Trigonal TaMoSi2C4 from first principles

The starting structure is that of SiC (P6_3mc), with 1/4 of the Si replaced by Ta and 1/4 of the Si replaced by Mo in one ordered arrangement.

Method
Structure relaxed by r2SCAN in our DFT code. Relaxed separately: the hybrid HSE06 (our DFT code), PBEsol (our DFT code) and the machine-learned potential PET-OMat-S.

Computing times, on virtual CPUs of a shared AMD EPYC server
Method | k-points | One run
r2SCAN (our DFT code) | 14×14×4 | 62 s on 1 CPU
r2SCAN (VASP) | 14×14×4 | not given
PBEsol (our DFT code) | 14×14×4 | 47 s on 1 CPU
TASK (VASP) | 14×14×4 | not given
TPSS (VASP) | 14×14×4 | not given
HSE06 (our DFT code) | 11×11×3 | 78 s on 4 CPUs
RPA@PBEsol (VASP) | n/a | not given
PET-OMat-S | n/a | under 1 s on 1 CPU
PBEsol+DMFT (w2dynamics) | 16×16×4 | not given
One run is the wall time to compute the 8-atom cell from scratch, at fixed geometry with those k-points, plus any analysis of its bands, orbitals and charges, which differs between methods. The RPA's time for a cell covers about twenty starts of its program, on the primitive cell and several k-meshes, which count as one run. DMFT's k-points and times are for primitive cells, which can have fewer atoms, and one run covers its bands and all the iterations of its loop.

The formation energy's elemental references include diamond-cubic C. HSE06 tends to make a metal's bands too wide and its moments too large, so a GGA is often nearer to measurement. The density of states is a broadened average over interpolated bands, and can be 20% or more from the value at the Fermi level itself.

Properties
Property | r2SCAN | HSE06 | PBEsol | PET-OMat-S
Formation energy (eV/atom) | 0.023 | 0.116 | 0.106 | 0.099
Volume per atom (Å³) | 11.83 | 11.71 | 11.70 | 12.00
Bulk modulus (GPa) | n/a | 231 | 222 | 200
Density of states at E_F (states/eV per atom) | 0.40 | 0.29 | 0.39 | n/a
Shear modulus (GPa) | n/a | n/a | 81 | 82
Debye temperature from elasticity (K) | n/a | n/a | 510 | 512
Highest phonon at Γ (cm⁻¹) | 817 | 833 | 812 | 787

It has no band gap in r2SCAN, and the states at the Fermi level are mainly Mo d and Ta d. It has none in HSE06 either. Dynamical mean-field theory (PBEsol+DMFT in w2dynamics; U = 3.2 eV and J = 0.53 eV on Mo d) describes the paramagnet at 600 K. Such results depend on U and J. The paramagnet is a Fermi liquid. It has a mass enhancement of 1.1 and no large unscreened d moment.

Stability
At 0 K, r2SCAN finds no imaginary vibration at the zone centre. In r2SCAN it is unstable against its elements. The RPA's numerical error is about 5 meV per atom in a crystal with a clear gap and 15 in one without (40 in a magnetic metal), or at times three times that, so it doesn't resolve smaller differences. In RPA@PBEsol (VASP), at the r2SCAN geometry and so with some strain energy, this crystal's formation energy from the elements is 0.103 eV/atom.

Structure
The crystal is trigonal (P3m1). Its primitive cell in POSCAR format:
TaMoSi2C4
1.0
3.1477 0 0
-1.5739 2.726 0
0 0 11.0258
C Si Mo Ta
4 2 1 1
Direct
0 0 0.7525
0.6667 0.3333 0.2528
0.3333 0.6667 0.4797
0.3333 0.6667 0.0278
0.6667 0.3333 0.4281
0.3333 0.6667 0.2001
0.3333 0.6667 0.6726
0 0 0.9384